Relaxed structures: AgCu3Al6

In AgCu3Al6, one Cu atom in 12 (site 1 of 3) was replaced by Zn or Pd. All runs used one cell of 40 atoms, in which the atoms and the lattice relaxed.

AgCu3Al6 (P3m1), relaxed in r2SCAN+SOC:
{"group": "P3m1", "cell": {"a": 4.159, "c": 10.214}, "sites": [["Ag", "1a", 0, 0, 0.915], ["Al", "1a", 0, 0, 0.1801], ["Al", "1a", 0, 0, 0.6644], ["Al", "1b", "1/3", "2/3", 0.0231], ["Al", "1b", "1/3", "2/3", 0.4974], ["Al", "1c", "2/3", "1/3", 0.3257], ["Al", "1c", "2/3", "1/3", 0.8152], ["Cu", "1a", 0, 0, 0.4182], ["Cu", "1c", "2/3", "1/3", 0.0856], ["Cu", "1c", "2/3", "1/3", 0.5753]]}

Zn substituting for Cu (site 1 of 3) in AgCu3Al6 (P3m1), 1 in 12, relaxed in r2SCAN:
{"group": "P3m1", "cell": {"a": 8.345, "c": 10.239}, "sites": [["Ag", "1c", "2/3", "1/3", 0.916], ["Ag", "3d", 0.1676, 0.3353, 0.9151], ["Al", "1a", 0, 0, 0.3236], ["Al", "1a", 0, 0, 0.8241], ["Al", "1b", "1/3", "2/3", 0.0245], ["Al", "1b", "1/3", "2/3", 0.4932], ["Al", "1c", "2/3", "1/3", 0.1797], ["Al", "1c", "2/3", "1/3", 0.6641], ["Al", "3d", 0.0009, 0.5005, 0.3248], ["Al", "3d", 0.1668, 0.3335, 0.1799], ["Al", "3d", 0.1716, 0.3432, 0.6658], ["Al", "3d", 0.3328, 0.1664, 0.0238], ["Al", "3d", 0.3377, 0.1689, 0.4927], ["Al", "3d", 0.501, 0.002, 0.8158], ["Cu", "1a", 0, 0, 0.0858], ["Cu", "1c", "2/3", "1/3", 0.4161], ["Cu", "3d", 0.1661, 0.3321, 0.4182], ["Cu", "3d", 0.5, 0, 0.0855], ["Cu", "3d", 0.5002, 0.0003, 0.5752], ["Zn", "1a", 0, 0, 0.5823]]}

Zn substituting for Cu (site 1 of 3) in AgCu3Al6 (P3m1), 1 in 12, relaxed in PBEsol:
{"group": "P3m1", "cell": {"a": 8.339, "c": 10.218}, "sites": [["Ag", "1c", "2/3", "1/3", 0.9171], ["Ag", "3d", 0.1677, 0.3355, 0.9163], ["Al", "1a", 0, 0, 0.3233], ["Al", "1a", 0, 0, 0.8238], ["Al", "1b", "1/3", "2/3", 0.0253], ["Al", "1b", "1/3", "2/3", 0.4924], ["Al", "1c", "2/3", "1/3", 0.1804], ["Al", "1c", "2/3", "1/3", 0.6646], ["Al", "3d", 0.0011, 0.5005, 0.3241], ["Al", "3d", 0.1667, 0.3333, 0.1807], ["Al", "3d", 0.1717, 0.3434, 0.6665], ["Al", "3d", 0.3327, 0.1664, 0.0241], ["Al", "3d", 0.3374, 0.1687, 0.492], ["Al", "3d", 0.5011, 0.0022, 0.8154], ["Cu", "1a", 0, 0, 0.0846], ["Cu", "1c", "2/3", "1/3", 0.4173], ["Cu", "3d", 0.1661, 0.3322, 0.4195], ["Cu", "3d", 0.5, 0.0001, 0.0841], ["Cu", "3d", 0.5002, 0.0003, 0.5738], ["Zn", "1a", 0, 0, 0.5816]]}

Zn substituting for Cu (site 1 of 3) in AgCu3Al6 (P3m1), 1 in 12, relaxed in r2SCAN+SOC:
{"group": "P3m1", "cell": {"a": 8.341, "c": 10.244}, "sites": [["Ag", "1c", "2/3", "1/3", 0.9159], ["Ag", "3d", 0.1676, 0.3352, 0.915], ["Al", "1a", 0, 0, 0.3236], ["Al", "1a", 0, 0, 0.8242], ["Al", "1b", "1/3", "2/3", 0.0242], ["Al", "1b", "1/3", "2/3", 0.4933], ["Al", "1c", "2/3", "1/3", 0.1796], ["Al", "1c", "2/3", "1/3", 0.6641], ["Al", "3d", 0.0009, 0.5005, 0.3248], ["Al", "3d", 0.1668, 0.3335, 0.1798], ["Al", "3d", 0.1716, 0.3432, 0.6659], ["Al", "3d", 0.3328, 0.1664, 0.0236], ["Al", "3d", 0.3377, 0.1689, 0.4928], ["Al", "3d", 0.501, 0.002, 0.8159], ["Cu", "1a", 0, 0, 0.0859], ["Cu", "1c", "2/3", "1/3", 0.416], ["Cu", "3d", 0.1661, 0.3321, 0.4181], ["Cu", "3d", 0.5, 0, 0.0857], ["Cu", "3d", 0.5002, 0.0003, 0.5753], ["Zn", "1a", 0, 0, 0.5825]]}

Zn substituting for Cu (site 1 of 3) in AgCu3Al6 (P3m1), 1 in 12, relaxed in HSE06:
{"group": "P3m1", "cell": {"a": 8.403, "c": 10.283}, "sites": [["Ag", "1c", "2/3", "1/3", 0.9177], ["Ag", "3d", 0.1677, 0.3354, 0.9168], ["Al", "1a", 0, 0, 0.3218], ["Al", "1a", 0, 0, 0.8236], ["Al", "1b", "1/3", "2/3", 0.0249], ["Al", "1b", "1/3", "2/3", 0.4931], ["Al", "1c", "2/3", "1/3", 0.1804], ["Al", "1c", "2/3", "1/3", 0.6657], ["Al", "3d", 0.0011, 0.5005, 0.3235], ["Al", "3d", 0.1667, 0.3334, 0.1808], ["Al", "3d", 0.172, 0.344, 0.6676], ["Al", "3d", 0.3328, 0.1664, 0.0234], ["Al", "3d", 0.3383, 0.1692, 0.4924], ["Al", "3d", 0.5012, 0.0023, 0.8152], ["Cu", "1a", 0, 0, 0.0835], ["Cu", "1c", "2/3", "1/3", 0.4173], ["Cu", "3d", 0.1659, 0.3318, 0.42], ["Cu", "3d", 0.5, 0, 0.0837], ["Cu", "3d", 0.5001, 0.0003, 0.5737], ["Zn", "1a", 0, 0, 0.581]]}

Pd substituting for Cu (site 1 of 3) in AgCu3Al6 (P3m1), 1 in 12, relaxed in r2SCAN:
{"group": "P3m1", "cell": {"a": 8.349, "c": 10.202}, "sites": [["Ag", "1c", "2/3", "1/3", 0.9136], ["Ag", "3d", 0.1684, 0.3368, 0.9172], ["Al", "1a", 0, 0, 0.323], ["Al", "1a", 0, 0, 0.8193], ["Al", "1b", "1/3", "2/3", 0.0293], ["Al", "1b", "1/3", "2/3", 0.4994], ["Al", "1c", "2/3", "1/3", 0.1789], ["Al", "1c", "2/3", "1/3", 0.6631], ["Al", "3d", 0.0002, 0.5001, 0.3258], ["Al", "3d", 0.1664, 0.3327, 0.1811], ["Al", "3d", 0.1679, 0.3358, 0.6655], ["Al", "3d", 0.3336, 0.1668, 0.0208], ["Al", "3d", 0.3362, 0.1681, 0.497], ["Al", "3d", 0.5001, 0.0002, 0.8144], ["Cu", "1a", 0, 0, 0.0839], ["Cu", "1c", "2/3", "1/3", 0.4168], ["Cu", "3d", 0.0006, 0.5003, 0.5748], ["Cu", "3d", 0.168, 0.336, 0.4185], ["Cu", "3d", 0.5003, 0.0005, 0.0848], ["Pd", "1a", 0, 0, 0.5733]]}

Pd substituting for Cu (site 1 of 3) in AgCu3Al6 (P3m1), 1 in 12, relaxed in PBEsol:
{"group": "P3m1", "cell": {"a": 8.34, "c": 10.17}, "sites": [["Ag", "1c", "2/3", "1/3", 0.9148], ["Ag", "3d", 0.1685, 0.3369, 0.9183], ["Al", "1a", 0, 0, 0.3222], ["Al", "1a", 0, 0, 0.8191], ["Al", "1b", "1/3", "2/3", 0.0302], ["Al", "1b", "1/3", "2/3", 0.4992], ["Al", "1c", "2/3", "1/3", 0.1796], ["Al", "1c", "2/3", "1/3", 0.6638], ["Al", "3d", 0.0003, 0.5001, 0.3249], ["Al", "3d", 0.1663, 0.3326, 0.1817], ["Al", "3d", 0.1678, 0.3356, 0.6662], ["Al", "3d", 0.3336, 0.1668, 0.021], ["Al", "3d", 0.3362, 0.1681, 0.4966], ["Al", "3d", 0.5001, 0.0003, 0.8142], ["Cu", "1a", 0, 0, 0.0825], ["Cu", "1c", "2/3", "1/3", 0.418], ["Cu", "3d", 0.0006, 0.5003, 0.5736], ["Cu", "3d", 0.1681, 0.3361, 0.4196], ["Cu", "3d", 0.5003, 0.0006, 0.0834], ["Pd", "1a", 0, 0, 0.5722]]}

Pd substituting for Cu (site 1 of 3) in AgCu3Al6 (P3m1), 1 in 12, relaxed in r2SCAN+SOC:
{"group": "P3m1", "cell": {"a": 8.348, "c": 10.201}, "sites": [["Ag", "1c", "2/3", "1/3", 0.9137], ["Ag", "3d", 0.1683, 0.3367, 0.9172], ["Al", "1a", 0, 0, 0.3231], ["Al", "1a", 0, 0, 0.8193], ["Al", "1b", "1/3", "2/3", 0.0288], ["Al", "1b", "1/3", "2/3", 0.4994], ["Al", "1c", "2/3", "1/3", 0.179], ["Al", "1c", "2/3", "1/3", 0.6632], ["Al", "3d", 0.0002, 0.5001, 0.3258], ["Al", "3d", 0.1664, 0.3328, 0.181], ["Al", "3d", 0.1679, 0.3358, 0.6655], ["Al", "3d", 0.3336, 0.1668, 0.0206], ["Al", "3d", 0.3362, 0.1681, 0.497], ["Al", "3d", 0.5001, 0.0002, 0.8146], ["Cu", "1a", 0, 0, 0.0839], ["Cu", "1c", "2/3", "1/3", 0.4169], ["Cu", "3d", 0.0005, 0.5003, 0.5749], ["Cu", "3d", 0.168, 0.336, 0.4184], ["Cu", "3d", 0.5002, 0.0005, 0.0848], ["Pd", "1a", 0, 0, 0.5733]]}

Pd substituting for Cu (site 1 of 3) in AgCu3Al6 (P3m1), 1 in 12, relaxed in HSE06:
{"group": "P3m1", "cell": {"a": 8.404, "c": 10.213}, "sites": [["Ag", "1c", "2/3", "1/3", 0.9153], ["Ag", "3d", 0.1685, 0.337, 0.9187], ["Al", "1a", 0, 0, 0.3221], ["Al", "1a", 0, 0, 0.8181], ["Al", "1b", "1/3", "2/3", 0.0301], ["Al", "1b", "1/3", "2/3", 0.5009], ["Al", "1c", "2/3", "1/3", 0.18], ["Al", "1c", "2/3", "1/3", 0.6648], ["Al", "3d", 0.0002, 0.5001, 0.3243], ["Al", "3d", 0.1662, 0.3323, 0.1818], ["Al", "3d", 0.1673, 0.3345, 0.6668], ["Al", "3d", 0.3334, 0.1667, 0.02], ["Al", "3d", 0.3352, 0.1676, 0.4985], ["Al", "3d", 0.5001, 0.0001, 0.8134], ["Cu", "1a", 0, 0, 0.0819], ["Cu", "1c", "2/3", "1/3", 0.419], ["Cu", "3d", 0.0004, 0.5002, 0.5731], ["Cu", "3d", 0.1683, 0.3366, 0.4198], ["Cu", "3d", 0.5004, 0.0008, 0.0824], ["Pd", "1a", 0, 0, 0.5716]]}
